Relaxed structures from a DFT study of interstitial Cr in Si3N4 (P63/m)

They can include metastable forms and reference structures, such as a clean host or a free molecule. Learned potentials proposed many of the starting structures, and made any amorphous part.

A periodic cell (CrN48Si36, charge +4), relaxed in r2SCAN:
85
Lattice="3.8028 -6.5866 5.8122 -7.6055 0 5.8122 -3.8028 -6.5866 -5.8122" pbc="T T T"
N -2.76 -8.79 -2.185
N -6.23 -6.393 -2.184
N -2.415 -4.58 -2.183
N -1.007 -10.982 -0.705
Si -3.583 -9.259 -0.734
N -5.177 -8.576 -0.729
N -9.003 -6.81 -0.705
N -1.4 -6.785 -0.726
Si -6.228 -5.443 -0.733
Si -1.597 -5.059 -0.732
N -4.834 -4.408 -0.726
N -1.399 -1.975 -0.705
Si -0.197 -10.494 0.75
N -7.611 -8.805 0.745
N -2.772 -8.769 0.719
Si -6.008 -8.118 0.725
Si -1.378 -7.735 0.725
N -6.205 -6.393 0.718
N -2.429 -4.602 0.721
Si -4.023 -3.917 0.726
Si -2.223 -1.516 0.75
N 0.018 -8.777 0.752
Si -8.99 -7.756 0.751
N -3.819 -2.185 0.751
Si -5.37 -11.618 2.145
Si 1.338 -5.436 2.144
Si -7.375 -2.716 2.145
Si -2.397 -12.025 2.187
N -3.79 -10.981 2.181
N -1.014 -11 2.184
Si -3.586 -9.248 2.166
N -5.19 -8.597 2.176
N -9.016 -6.795 2.185
N -1.375 -6.785 2.177
Si -6.217 -5.447 2.167
Si -9.209 -5.083 2.186
Si -1.608 -5.07 2.168
N -7.609 -4.4 2.184
N -4.846 -4.386 2.178
N -0.003 -4.386 2.181
Si 0.204 -2.654 2.186
N -1.377 -1.972 2.184
N -6.331 -11.382 3.614
Si -0.217 -10.517 3.638
N -7.602 -8.777 3.62
N -2.789 -8.764 3.62
N -0.012 -8.784 3.623
Si -6.002 -8.094 3.618
Si -8.994 -7.73 3.637
Si -1.406 -7.74 3.618
N -6.195 -6.382 3.619
N 1.607 -6.383 3.616
N -2.425 -4.62 3.62
Si -4.006 -3.936 3.619
N -3.801 -2.204 3.623
N -6.69 -1.998 3.615
Si -2.194 -1.521 3.637
Si -7.837 -10.461 3.66
Si 1.568 -8.146 3.661
Si -5.141 -1.153 3.661
Si -5.393 -11.684 5.111
N -3.82 -10.986 5.052
Si -3.606 -9.27 5.055
N -5.191 -8.573 5.074
N -1.391 -6.797 5.074
Si -6.221 -5.422 5.053
Si 1.408 -5.418 5.109
Si -1.58 -5.074 5.055
N -7.599 -4.373 5.06
N -4.826 -4.399 5.073
N 0.016 -4.405 5.054
Si -7.421 -2.66 5.111
N -6.218 -11.19 6.543
N -2.796 -8.781 6.511
Si -6.015 -8.08 6.506
Si -1.408 -7.759 6.507
N -6.206 -6.366 6.511
N 1.391 -6.38 6.542
N -2.405 -4.617 6.511
Si -3.987 -3.93 6.505
N -6.583 -2.192 6.543
N -5.078 -8.381 8.004
N -1.609 -6.795 8.001
N -4.717 -4.594 8.002
Cr -3.805 -6.588 8.716

A periodic cell (CrN48Si36, charge +4, atomic moments summing to 1.9 μB), relaxed in r2SCAN:
85
Lattice="3.8028 -6.5866 5.8122 -7.6055 0 5.8122 -3.8028 -6.5866 -5.8122" pbc="T T T"
N -2.754 -8.791 -2.185
N -6.237 -6.396 -2.185
N -2.417 -4.575 -2.184
N -1.011 -10.979 -0.709
Si -3.58 -9.257 -0.733
N -5.174 -8.577 -0.728
N -8.999 -6.811 -0.709
N -1.397 -6.781 -0.726
Si -6.225 -5.448 -0.732
Si -1.602 -5.06 -0.731
N -4.837 -4.41 -0.727
N -1.398 -1.976 -0.709
Si -0.201 -10.496 0.749
N -7.61 -8.806 0.747
N -2.769 -8.767 0.719
N 0.018 -8.776 0.748
Si -6.003 -8.117 0.723
Si -8.987 -7.753 0.749
Si -1.381 -7.729 0.724
N -6.208 -6.396 0.718
N -2.431 -4.601 0.72
Si -4.026 -3.921 0.725
N -3.819 -2.186 0.749
Si -2.221 -1.517 0.748
Si -5.36 -11.604 2.14
Si 1.32 -5.431 2.14
Si -7.368 -2.732 2.14
Si -2.395 -12.029 2.187
N -3.784 -10.978 2.185
N -1.014 -11.004 2.184
Si -3.58 -9.244 2.165
N -5.188 -8.602 2.176
N -9.018 -6.796 2.184
N -1.368 -6.781 2.177
Si -6.215 -5.455 2.165
Si -9.217 -5.086 2.187
Si -1.614 -5.066 2.166
N -7.613 -4.408 2.183
N -4.852 -4.386 2.177
N -0.009 -4.378 2.183
Si 0.205 -2.647 2.187
N -1.375 -1.968 2.183
N -6.339 -11.385 3.616
Si -0.223 -10.52 3.639
N -7.598 -8.769 3.621
N -2.789 -8.76 3.621
N -0.018 -8.785 3.619
Si -5.994 -8.091 3.617
Si -8.996 -7.723 3.64
Si -1.408 -7.734 3.617
N -6.193 -6.382 3.621
N 1.616 -6.387 3.616
N -2.428 -4.624 3.622
Si -4.008 -3.943 3.617
N -3.794 -2.213 3.622
N -6.688 -1.992 3.615
Si -2.189 -1.524 3.639
Si -7.844 -10.446 3.665
Si 1.558 -8.16 3.665
Si -5.122 -1.159 3.665
Si -5.395 -11.687 5.116
N -3.822 -10.987 5.056
Si -3.602 -9.267 5.056
N -5.186 -8.573 5.074
N -1.392 -6.795 5.073
Si -6.224 -5.424 5.056
Si 1.408 -5.418 5.116
Si -1.582 -5.074 5.056
N -7.601 -4.371 5.058
N -4.828 -4.401 5.074
N 0.016 -4.405 5.055
Si -7.423 -2.659 5.116
N -6.222 -11.191 6.543
N -2.793 -8.783 6.514
Si -6.014 -8.077 6.501
Si -1.408 -7.76 6.501
N -6.21 -6.366 6.514
N 1.392 -6.383 6.543
N -2.406 -4.616 6.514
Si -3.986 -3.931 6.501
N -6.58 -2.19 6.543
N -5.069 -8.377 8.001
N -1.619 -6.79 8.001
N -4.718 -4.601 8.002
Cr -3.803 -6.588 8.723

A periodic cell (CrN48Si36, charge +2, atomic moments summing to 3.4 μB), relaxed in r2SCAN:
85
Lattice="3.8028 -6.5866 5.8122 -7.6055 0 5.8122 -3.8028 -6.5866 -5.8122" pbc="T T T"
N -2.765 -8.781 -2.18
N -6.218 -6.39 -2.189
N -2.422 -4.59 -2.184
N -1.021 -10.963 -0.719
Si -3.582 -9.266 -0.73
N -5.168 -8.568 -0.729
N -9.028 -6.811 -0.724
N -1.411 -6.789 -0.723
Si -6.232 -5.439 -0.736
Si -1.599 -5.066 -0.727
N -4.837 -4.405 -0.731
N -1.37 -1.975 -0.721
Si -0.204 -10.483 0.737
N -7.603 -8.776 0.724
N -2.769 -8.772 0.724
N 0.024 -8.771 0.749
Si -6.006 -8.111 0.72
Si -8.991 -7.753 0.739
Si -1.374 -7.738 0.728
N -6.194 -6.389 0.716
N -2.438 -4.609 0.721
Si -4.023 -3.911 0.722
N -3.807 -2.185 0.738
Si -2.211 -1.52 0.735
Si -5.374 -11.617 2.147
Si 1.337 -5.396 2.143
Si -2.404 -12.023 2.18
N -3.797 -10.985 2.179
N -1.017 -10.995 2.179
Si -3.584 -9.259 2.17
N -5.184 -8.588 2.177
N -9.033 -6.798 2.18
N -1.387 -6.788 2.181
Si -6.214 -5.451 2.167
Si -9.215 -5.085 2.18
Si -1.613 -5.068 2.172
N -7.616 -4.429 2.172
N -4.84 -4.396 2.173
N -0.023 -4.382 2.186
Si -7.352 -2.755 2.164
Si 0.209 -2.664 2.184
N -1.367 -1.962 2.177
N -6.341 -11.338 3.607
Si -0.219 -10.505 3.635
Si -7.859 -10.422 3.641
N -2.786 -8.769 3.626
N -0.006 -8.779 3.625
N -7.595 -8.748 3.633
Si -5.996 -8.092 3.625
Si -8.997 -7.726 3.638
Si -1.399 -7.741 3.625
N -6.178 -6.379 3.625
N 1.593 -6.371 3.608
N -2.436 -4.629 3.627
Si -4.012 -3.927 3.62
N -6.592 -2.171 3.632
N -3.779 -2.208 3.618
Si -2.19 -1.523 3.633
Si 1.572 -8.146 3.657
Si -5.14 -1.195 3.662
Si -5.405 -11.679 5.096
N -3.827 -10.993 5.056
Si -3.598 -9.281 5.067
N -5.177 -8.568 5.081
N -1.404 -6.797 5.083
Si -6.22 -5.424 5.066
Si 1.399 -5.411 5.102
Si -1.592 -5.071 5.069
N -7.608 -4.401 5.08
N -4.827 -4.397 5.075
N 0.004 -4.405 5.067
Si -7.395 -2.699 5.103
N -6.231 -11.196 6.536
N -2.782 -8.8 6.524
Si -6.003 -8.085 6.522
Si -1.399 -7.766 6.514
N -6.183 -6.366 6.528
N 1.404 -6.381 6.534
N -2.433 -4.617 6.525
Si -4.013 -3.892 6.514
N -6.582 -2.194 6.541
N -5.068 -8.426 8.01
N -1.594 -6.806 8.009
N -4.816 -4.42 7.985
Cr -3.803 -6.589 8.716

A periodic cell (CrN48Si36, atomic moments summing to 3.4 μB), relaxed in r2SCAN:
85
Lattice="3.8028 -6.5866 5.8122 -7.6055 0 5.8122 -3.8028 -6.5866 -5.8122" pbc="T T T"
N -2.778 -8.77 -2.182
N -6.21 -6.378 -2.181
N -2.429 -4.62 -2.178
N -1.036 -10.978 -0.716
Si -3.591 -9.26 -0.728
N -5.167 -8.543 -0.73
N -9.002 -6.793 -0.722
N -1.414 -6.796 -0.727
Si -6.224 -5.429 -0.73
Si -1.596 -5.071 -0.727
N -4.823 -4.407 -0.734
N -1.383 -2.012 -0.694
Si -0.214 -10.501 0.734
N -7.604 -8.778 0.721
N -2.783 -8.771 0.726
N 0.002 -8.788 0.717
Si -6.01 -8.107 0.72
Si -8.984 -7.743 0.73
Si -1.381 -7.749 0.723
N -6.192 -6.381 0.72
N -2.439 -4.634 0.722
Si -4.015 -3.917 0.721
N -3.798 -2.203 0.727
Si -2.212 -1.525 0.736
Si -2.439 -12.013 2.18
N -3.837 -10.991 2.177
N -1.031 -10.991 2.185
Si -3.597 -9.277 2.174
N -5.177 -8.558 2.171
N -9.016 -6.797 2.181
N -1.396 -6.799 2.173
Si -6.22 -5.439 2.172
Si 1.354 -5.419 2.162
Si -9.203 -5.077 2.187
Si -1.6 -5.078 2.168
N -7.607 -4.409 2.176
N -4.827 -4.407 2.175
N -0.017 -4.381 2.164
Si -7.383 -2.705 2.154
Si 0.205 -2.667 2.179
N -1.372 -1.958 2.188
Si -0.206 -10.488 3.631
N -7.604 -8.768 3.628
N -2.771 -8.773 3.619
N 0.034 -8.773 3.627
Si -6.008 -8.101 3.618
Si 1.649 -8.093 3.642
Si -1.364 -7.75 3.624
Si -8.991 -7.739 3.633
N -6.195 -6.38 3.623
N 1.411 -6.358 3.626
N -2.431 -4.633 3.616
Si -4.008 -3.924 3.626
N -6.593 -2.172 3.628
N -3.786 -2.21 3.641
Si -2.203 -1.512 3.637
Si -5.157 -1.171 3.643
N -6.25 -11.209 3.658
Si -7.828 -10.472 3.651
Si -5.392 -11.651 5.103
N -3.804 -10.976 5.087
Si -3.589 -9.262 5.07
N -5.169 -8.547 5.064
N -1.405 -6.796 5.079
Si -6.227 -5.434 5.075
Si 1.372 -5.422 5.093
Si -1.59 -5.066 5.069
N -7.607 -4.399 5.083
N -4.827 -4.41 5.077
N -0.005 -4.388 5.077
Si -7.4 -2.685 5.095
N -2.767 -8.785 6.521
Si -6.016 -8.113 6.515
Si -1.372 -7.755 6.524
N -6.209 -6.384 6.527
N 1.405 -6.382 6.538
N -2.419 -4.579 6.498
Si -4.008 -3.906 6.522
N -6.581 -2.18 6.54
N -6.239 -11.217 6.553
N -5.158 -8.555 7.959
N -1.411 -6.82 7.991
Si -1.65 -5.085 7.974
N -4.815 -4.419 7.989
Cr -3.802 -6.587 8.718

A periodic cell (CrN48Si36, charge -2), relaxed in r2SCAN:
85
Lattice="3.8028 -6.5866 5.8122 -7.6055 0 5.8122 -3.8028 -6.5866 -5.8122" pbc="T T T"
N -2.803 -8.8 -2.174
N -6.194 -6.362 -2.194
N -2.547 -4.495 -2.186
Si -6.216 -5.392 -0.751
Si -1.61 -5.066 -0.837
N -4.876 -4.31 -0.751
N -1.03 -11.086 -0.689
Si -3.62 -9.265 -0.728
N -5.21 -8.588 -0.74
N -9.01 -6.805 -0.707
N -1.459 -6.824 -0.742
N -1.376 -1.96 -0.727
N -6.026 -6.365 0.629
Si -0.219 -10.51 0.731
N -2.833 -8.756 0.733
N -0.037 -8.787 0.749
Si -6.015 -8.084 0.738
Si -9.008 -7.742 0.748
Si -1.416 -7.749 0.72
N -2.438 -4.6 0.672
Si -4.005 -3.857 0.679
N -3.808 -2.148 0.678
Si -2.215 -1.508 0.72
N -7.61 -8.736 0.754
Si -6.031 -5.509 2.145
Si -1.627 -5.051 2.139
N -7.57 -4.428 2.145
N -4.817 -4.263 2.12
Si -2.454 -11.998 2.177
Si -5.41 -11.666 2.19
N -3.835 -10.968 2.19
N -1.079 -10.957 2.167
Si -3.675 -9.233 2.189
N -5.257 -8.585 2.183
N -9.08 -6.821 2.21
N -1.465 -6.775 2.161
Si 1.37 -5.441 2.196
N -0.022 -4.402 2.176
Si -7.403 -2.71 2.181
Si 0.196 -2.683 2.186
N -1.389 -1.968 2.175
Si -9.217 -5.063 2.278
Si -0.302 -10.405 3.61
N -2.839 -8.739 3.631
N -0.058 -8.707 3.617
Si 1.569 -8.112 3.63
Si -8.908 -7.875 3.639
Si -6.186 -7.94 3.63
Si -1.453 -7.7 3.624
N -5.379 -6.294 3.641
Cr -7.559 -6.004 3.62
N -2.449 -4.602 3.616
Si -4.037 -3.892 3.63
N -6.598 -2.168 3.631
N -3.807 -2.168 3.624
Si -2.222 -1.506 3.631
Si -5.196 -1.152 3.636
N -6.247 -11.327 3.655
Si -7.823 -10.65 3.658
N -7.637 -9.004 3.662
N 1.383 -6.383 3.653
Si -5.4 -11.669 5.125
N -3.822 -10.973 5.081
Si -3.676 -9.236 5.078
N -5.267 -8.599 5.084
N -1.469 -6.769 5.085
Si -6.037 -5.512 5.12
Si 1.343 -5.448 5.105
Si -1.632 -5.046 5.085
N -7.571 -4.425 5.103
N -0.028 -4.399 5.1
N -4.821 -4.267 5.143
Si -7.392 -2.71 5.08
N -2.834 -8.738 6.528
Si -6.035 -8.127 6.535
Si -1.419 -7.738 6.526
N -6.612 -2.174 6.546
N -6.246 -11.224 6.574
N -6.098 -6.404 6.615
N 1.374 -6.38 6.558
N -2.448 -4.609 6.556
Si -4.013 -3.857 6.584
N -5.202 -8.595 8.006
N -1.417 -6.801 7.982
N -4.832 -4.449 7.999

A periodic cell (CrN48Si36, charge -2, atomic moments summing to 2 μB), relaxed in r2SCAN:
85
Lattice="3.8028 -6.5866 5.8122 -7.6055 0 5.8122 -3.8028 -6.5866 -5.8122" pbc="T T T"
N -2.79 -8.76 -2.178
N -6.175 -6.388 -2.191
N -2.418 -4.583 -2.175
N -1.024 -10.995 -0.714
Si -3.598 -9.255 -0.729
N -5.154 -8.503 -0.726
N -1.435 -6.785 -0.715
Si -6.219 -5.451 -0.735
Si -1.623 -5.052 -0.71
N -4.794 -4.469 -0.746
N -1.397 -1.975 -0.702
N -9.049 -6.811 -0.64
Si -0.208 -10.505 0.74
N -2.78 -8.763 0.709
N 0.007 -8.784 0.717
Si -6.038 -8.116 0.724
Si -1.38 -7.744 0.73
N -6.218 -6.382 0.73
N -2.462 -4.583 0.725
Si -4.078 -3.831 0.724
Si -2.306 -1.52 0.738
N -7.644 -8.778 0.766
Si -9.02 -7.741 0.789
N -3.895 -2.133 0.765
N -3.849 -10.967 2.137
Si -3.614 -9.27 2.142
Si -2.476 -12.011 2.177
N -1.038 -11.002 2.179
N -5.184 -8.526 2.174
N -9.028 -6.758 2.216
N -1.417 -6.797 2.172
Si -6.242 -5.405 2.176
Si 1.365 -5.441 2.174
Si -1.613 -5.07 2.155
Si -9.153 -5.013 2.2
N -4.811 -4.431 2.191
N -0.007 -4.397 2.181
N -7.583 -4.336 2.203
Si 0.173 -2.676 2.202
N -1.403 -1.978 2.178
Si -0.219 -10.505 3.63
N -7.627 -8.77 3.634
N -2.792 -8.786 3.571
N -0.005 -8.784 3.624
Si -6.021 -8.098 3.625
Si 1.598 -8.118 3.637
Si -9.003 -7.722 3.645
N -6.223 -6.375 3.631
N 1.402 -6.384 3.635
N -2.417 -4.611 3.598
Si -4.004 -3.934 3.637
Si -2.209 -1.518 3.634
N -6.235 -11.142 3.696
Si -7.812 -10.49 3.657
Si -1.399 -7.739 3.655
N -3.769 -2.233 3.72
Si -5.146 -1.196 3.734
N -6.512 -2.27 3.767
N -3.835 -11.065 4.992
Si -3.606 -9.367 4.991
N 0.018 -4.381 5.042
Si -5.415 -11.684 5.099
N -5.163 -8.557 5.063
N -1.447 -6.772 5.072
Si -6.24 -5.43 5.084
Si 1.375 -5.434 5.091
Si -1.58 -5.053 5.051
N -4.811 -4.455 5.09
N -7.629 -4.407 5.131
Si -7.413 -2.692 5.139
N -2.644 -9.159 6.323
N -2.324 -4.365 6.43
Si -5.993 -8.112 6.526
N -6.231 -6.389 6.53
N 1.416 -6.369 6.537
Si -3.976 -3.92 6.514
N -6.22 -11.187 6.567
Si -1.768 -7.659 6.637
N -6.607 -2.187 6.6
Si -3.419 -9.124 7.925
N -5.131 -8.483 7.984
Si -1.69 -5.095 7.964
N -4.759 -4.502 7.989
Cr -3.363 -6.761 8.086
N -1.204 -6.759 8.198

A periodic cell (CrN48Si36, charge -2, atomic moments summing to 3.2 μB), relaxed in r2SCAN:
85
Lattice="3.8028 -6.5866 5.8122 -7.6055 0 5.8122 -3.8028 -6.5866 -5.8122" pbc="T T T"
N -2.776 -8.757 -2.176
N -6.183 -6.386 -2.17
N -2.44 -4.611 -2.166
N -1.038 -10.982 -0.728
Si -3.59 -9.26 -0.723
N -5.144 -8.503 -0.718
N -9.008 -6.781 -0.724
N -1.449 -6.794 -0.713
Si -6.232 -5.442 -0.721
Si -1.607 -5.068 -0.721
N -4.804 -4.47 -0.724
N -1.35 -1.99 -0.747
Si -0.235 -10.52 0.739
N -2.809 -8.789 0.74
N -0.052 -8.799 0.695
N -7.625 -8.75 0.735
Si -6.021 -8.088 0.734
Si -1.42 -7.761 0.73
Si -8.999 -7.703 0.741
N -6.226 -6.362 0.745
N -2.425 -4.627 0.731
Si -4.019 -3.923 0.724
N -3.749 -2.229 0.689
Si -2.185 -1.53 0.714
Si -2.52 -12.038 2.177
N -3.908 -11.025 2.161
N -1.07 -11.011 2.183
Si -3.651 -9.326 2.173
N -5.186 -8.522 2.184
N -1.423 -6.809 2.181
N -9.013 -6.738 2.19
Si -6.267 -5.356 2.183
Si 1.362 -5.434 2.168
Si -1.597 -5.083 2.17
Si -9.151 -4.966 2.189
N -4.788 -4.444 2.183
N -0.004 -4.391 2.183
N -7.589 -4.267 2.188
Si 0.215 -2.672 2.191
N -1.359 -1.964 2.182
Si -0.239 -10.529 3.633
N -2.823 -8.784 3.602
N -7.611 -8.735 3.636
Si 1.542 -8.169 3.63
Si -6.004 -8.079 3.638
Si -1.435 -7.753 3.646
Si -8.995 -7.704 3.628
N -6.221 -6.357 3.628
N 1.421 -6.407 3.622
N -2.414 -4.635 3.61
Si -4.006 -3.939 3.64
Si -2.188 -1.513 3.638
N -6.224 -11.097 3.703
Si -7.81 -10.447 3.663
N -0.065 -8.801 3.663
N -6.41 -2.347 3.742
N -3.738 -2.243 3.69
Si -5.118 -1.198 3.656
N 0.025 -4.393 5.041
Si -5.404 -11.64 5.096
N -3.811 -10.998 5.071
Si -3.578 -9.295 5.079
N -5.163 -8.533 5.101
N -1.419 -6.779 5.092
Si -6.23 -5.441 5.089
Si 1.391 -5.44 5.08
Si -1.574 -5.04 5.065
N -4.801 -4.466 5.101
N -7.616 -4.415 5.128
Si -7.355 -2.708 5.096
N -2.616 -8.94 6.429
N -2.35 -4.408 6.434
Si -6.059 -8.144 6.542
Si -1.345 -7.774 6.54
N -6.246 -6.403 6.541
N 1.444 -6.391 6.517
Si -3.984 -3.887 6.515
N -6.254 -11.217 6.552
N -6.586 -2.168 6.568
Si -3.543 -8.905 7.983
N -5.373 -8.76 7.988
N -1.053 -6.877 8.007
Si -1.808 -5.225 7.954
N -4.819 -4.384 7.993
Cr -3.836 -6.491 8.293

A periodic cell (CrN48Si36, charge -4), relaxed in r2SCAN:
85
Lattice="3.8028 -6.5866 5.8122 -7.6055 0 5.8122 -3.8028 -6.5866 -5.8122" pbc="T T T"
N -2.797 -8.774 -2.186
N -6.17 -6.354 -2.161
N -2.68 -4.571 -2.188
N -5.211 -8.606 -0.755
Si -1.683 -5.031 -0.841
N -1.066 -11.027 -0.717
Si -3.614 -9.255 -0.741
N -9.025 -6.799 -0.72
N -1.484 -6.795 -0.718
Si -6.205 -5.421 -0.659
N -4.923 -4.275 -0.712
N -1.414 -1.871 -0.729
Si -0.263 -10.484 0.725
N -2.84 -8.758 0.735
N -7.62 -8.73 0.725
Si -6.006 -8.113 0.739
Si -9.024 -7.733 0.733
Si -1.436 -7.726 0.726
N -5.902 -6.403 0.695
N -2.498 -4.606 0.695
Si -4.045 -3.852 0.72
N -3.836 -2.134 0.703
Si -2.242 -1.485 0.718
N -0.058 -8.763 0.754
Si -1.629 -5.034 2.13
N -0.013 -4.398 2.139
Si -2.467 -12 2.197
Si -5.436 -11.656 2.194
N -3.851 -10.994 2.202
N -1.135 -10.917 2.16
Si -3.674 -9.266 2.193
N -5.277 -8.711 2.154
N -9.087 -6.803 2.178
N -1.483 -6.764 2.174
N -7.765 -4.36 2.176
N -4.807 -4.275 2.167
Si -7.465 -2.734 2.205
Si 0.2 -2.674 2.166
N -1.393 -1.95 2.165
Si -9.293 -5.045 2.28
Si -5.703 -5.782 2.418
Si -7.834 -10.567 3.642
Si -0.37 -10.385 3.628
N -2.82 -8.831 3.643
N -0.095 -8.689 3.634
Si 1.53 -8.071 3.628
Si -6.07 -7.897 3.639
Si -8.891 -7.795 3.636
Si -1.508 -7.695 3.632
N -4.62 -6.587 3.635
N 1.363 -6.341 3.613
Cr -7.537 -5.899 3.626
N -2.389 -4.524 3.612
Si -4 -3.865 3.628
N -6.629 -2.144 3.63
N -3.81 -2.138 3.618
Si -2.219 -1.496 3.631
Si -5.226 -1.152 3.633
N -6.279 -11.311 3.655
N -7.619 -8.924 3.654
Si -5.709 -5.782 4.846
Si -5.434 -11.664 5.134
N -3.831 -11.024 5.112
Si -3.674 -9.289 5.106
N -5.286 -8.726 5.126
N -1.49 -6.761 5.089
Si 1.337 -5.428 5.081
Si -1.636 -5.035 5.08
N -0.032 -4.388 5.105
N -7.773 -4.328 5.054
N -4.783 -4.289 5.105
Si -7.454 -2.711 5.061
N -2.858 -8.737 6.548
Si -6.035 -8.13 6.539
Si -1.456 -7.734 6.535
N -5.979 -6.411 6.549
Si -4.023 -3.855 6.549
N -6.63 -2.158 6.524
N -6.34 -11.263 6.555
N 1.364 -6.354 6.556
N -2.456 -4.612 6.551
Si -6.211 -5.432 7.92
N -5.248 -8.556 8.027
N -1.441 -6.791 7.985
N -4.835 -4.4 7.983

A periodic cell (CrN48Si36, charge -4, atomic moments summing to 1.8 μB), relaxed in r2SCAN:
85
Lattice="3.8028 -6.5866 5.8122 -7.6055 0 5.8122 -3.8028 -6.5866 -5.8122" pbc="T T T"
N -2.78 -8.762 -2.186
Si -6.003 -8.066 -2.171
N -6.139 -6.329 -2.187
N -2.441 -4.611 -2.198
N -4.824 -4.405 -0.751
N -1.044 -10.984 -0.746
Si -3.593 -9.259 -0.74
N -5.145 -8.511 -0.72
N -1.438 -6.755 -0.743
Si -6.249 -5.404 -0.734
Si -1.554 -4.993 -0.739
N -8.826 -6.752 -0.649
N -1.527 -2.121 -0.589
N -0.083 -8.769 0.63
Si -0.229 -10.483 0.704
N -2.808 -8.736 0.722
Si -6.025 -8.083 0.705
Si -8.973 -7.737 0.728
Si -1.419 -7.7 0.703
N -6.212 -6.368 0.708
N -2.416 -4.612 0.71
Si -4.006 -3.936 0.71
N -7.59 -8.801 0.751
N -3.853 -2.218 0.762
Si -2.265 -1.544 0.779
N -4.73 -4.571 2.098
N -7.613 -4.342 2.133
Si 0.22 -2.659 2.125
Si -2.435 -12.003 2.171
Si -5.358 -11.682 2.152
N -1.032 -10.97 2.156
N -3.796 -10.93 2.19
Si -3.601 -9.222 2.183
N -5.185 -8.522 2.162
N -9.014 -6.767 2.189
N -1.424 -6.77 2.167
Si -6.244 -5.374 2.155
Si 1.359 -5.442 2.164
Si -9.172 -5.015 2.158
Si -1.638 -5.024 2.204
N -0.012 -4.383 2.186
N -1.351 -1.93 2.208
Si -7.361 -2.501 2.381
N -6.262 -11.286 3.623
Si -7.822 -10.492 3.619
Si -0.214 -10.48 3.616
N -7.613 -8.773 3.605
N -0.004 -8.778 3.609
N -2.799 -8.718 3.625
Si 1.717 -8.245 3.616
Si -6.031 -8.055 3.596
Si -9.001 -7.714 3.623
Si -1.363 -7.732 3.619
N 1.457 -6.397 3.616
N -6.236 -6.348 3.613
N -2.476 -4.549 3.627
Si -4.296 -3.725 3.62
N -5.926 -2.938 3.599
Si -5.408 -1.199 3.628
N -3.749 -2.082 3.655
Si -7.339 -2.507 4.853
N -5.213 -8.532 5.022
Si -1.632 -5.043 5.038
Si -5.375 -11.684 5.101
N -3.815 -10.926 5.056
Si -3.607 -9.208 5.111
N -1.391 -6.772 5.054
Si 1.367 -5.453 5.068
Si -6.24 -5.378 5.077
N -0.006 -4.388 5.083
N -7.598 -4.34 5.079
N -4.733 -4.554 5.152
N -6.272 -11.218 6.514
N -2.801 -8.717 6.519
Si -6.088 -8.11 6.469
Si -1.395 -7.733 6.531
N -6.258 -6.38 6.517
N 1.422 -6.373 6.536
N -2.39 -4.587 6.542
Si -3.993 -3.934 6.537
N -6.549 -2.179 6.532
N -5.36 -8.728 7.817
N -1.221 -6.749 7.909
N -4.823 -4.424 7.99
Cr -3.867 -7.146 9.446

A periodic cell (CrN48Si36, charge -4, atomic moments summing to 3.2 μB), relaxed in r2SCAN:
85
Lattice="3.8028 -6.5866 5.8122 -7.6055 0 5.8122 -3.8028 -6.5866 -5.8122" pbc="T T T"
N -2.785 -8.773 -2.192
Si -5.988 -8.067 -2.177
N -6.125 -6.331 -2.188
N -2.44 -4.62 -2.199
N -1.032 -11.006 -0.756
Si -3.593 -9.264 -0.74
N -5.143 -8.518 -0.723
N -8.884 -6.752 -0.678
N -1.447 -6.767 -0.748
Si -6.234 -5.404 -0.735
Si -1.551 -5.006 -0.743
N -4.815 -4.403 -0.75
N -1.533 -2.082 -0.617
N -0.085 -8.772 0.625
Si -0.223 -10.487 0.7
N -7.597 -8.798 0.738
N -2.81 -8.744 0.726
Si -6.027 -8.086 0.702
Si -8.999 -7.752 0.711
Si -1.423 -7.706 0.703
N -6.213 -6.374 0.699
N -2.407 -4.609 0.707
Si -4 -3.943 0.713
N -3.866 -2.221 0.761
Si -2.277 -1.542 0.771
N -4.719 -4.587 2.099
N -7.618 -4.368 2.115
Si 0.222 -2.669 2.109
Si -2.427 -12.003 2.171
Si -5.347 -11.672 2.156
N -1.024 -10.973 2.151
N -3.783 -10.931 2.189
Si -3.603 -9.222 2.193
N -5.187 -8.526 2.161
N -9.031 -6.781 2.174
N -1.425 -6.778 2.17
Si -6.245 -5.376 2.154
Si 1.367 -5.449 2.156
Si -9.174 -5.028 2.153
Si -1.633 -5.031 2.2
N -0.005 -4.397 2.195
N -1.354 -1.94 2.191
Si -7.44 -2.523 2.472
N -6.226 -11.227 3.62
Si -7.813 -10.49 3.609
Si -0.208 -10.487 3.613
N -7.616 -8.772 3.6
N -0.007 -8.782 3.604
N -2.805 -8.716 3.643
Si 1.708 -8.251 3.6
Si -6.032 -8.06 3.596
Si -9.009 -7.723 3.614
Si -1.367 -7.738 3.626
N -6.237 -6.355 3.611
N 1.477 -6.419 3.616
N -2.468 -4.551 3.625
Si -4.279 -3.729 3.611
N -5.903 -2.916 3.571
Si -5.38 -1.213 3.609
N -3.735 -2.082 3.654
Si -7.389 -2.537 4.774
N -5.22 -8.544 5.028
Si -1.633 -5.046 5.041
Si -5.36 -11.663 5.095
N -3.796 -10.925 5.064
Si -3.609 -9.2 5.141
N -1.392 -6.776 5.062
Si 1.364 -5.46 5.071
Si -6.238 -5.379 5.07
N -4.729 -4.555 5.139
N -7.597 -4.36 5.09
N -0.003 -4.396 5.077
N -6.267 -11.216 6.507
Si -6.093 -8.11 6.466
Si -1.414 -7.735 6.545
N -6.247 -6.385 6.514
N 1.419 -6.374 6.539
N -2.385 -4.585 6.545
Si -3.993 -3.934 6.528
N -6.568 -2.191 6.506
N -2.848 -8.676 6.574
N -5.374 -8.725 7.825
N -1.208 -6.745 7.922
N -4.816 -4.432 7.984
Cr -3.819 -6.879 9.652
